Crystal record: MgVOs2C4 (P4mm)

MgVOs2C4 was modelled from MgTiOs2C4 (P4mm; itself made from ScCoC2 by substitution) by replacing Ti by Hf, then replacing Hf by V.

Method
Structure relaxed by PBE in the program VASP. Relaxed separately: the machine-learned potential PET-OMAD-S.

Computing times, on virtual CPUs of a shared server
Method | k-points | One run
PBE (VASP) | 10×10×5 | 2 min on 1 CPU
PET-OMAD-S | n/a | under 1 s on 1 CPU
One run is the wall time to compute the 8-atom cell from scratch, at fixed geometry with those k-points, plus any analysis of its bands, orbitals and charges, which differs between methods.

A machine-learned potential finds that this structure, once disturbed, distorts and gains at least 210 meV per atom. The density of states is a broadened average over interpolated bands, and can be 20% or more from the value at the Fermi level itself. The formation energy's elemental references include diamond-cubic C.

Structure
The crystal is tetragonal (P4mm). Its primitive cell in POSCAR format:
MgVOs2C4
1.0
3.6352 0 0
0 -3.6352 0
0 0 -7.1833
C Mg V Os
4 1 1 2
Direct
0 0 0.1582
0.5 0.5 0.6538
0.5 0.5 0.8516
0 0 0.3594
0.5 0.5 0.3607
0 0 0.6055
0.5 0 0.0054
0 0.5 0.0054

Stability
At 0 K, PET-OMAD-S finds it unstable, with imaginary vibration at the zone centre (down to 182i cm⁻¹). In PBE it is unstable against its elements.

Properties
Formation energy (eV/atom): PBE gives 0.591, PET-OMAD-S gives 0.672
Volume per atom (Å³): PBE gives 11.87, PET-OMAD-S gives 11.43
Density of states at E_F (states/eV per atom): PBE gives 0.34

It has no band gap in PBE, and the states at the Fermi level are mainly Os d and V d.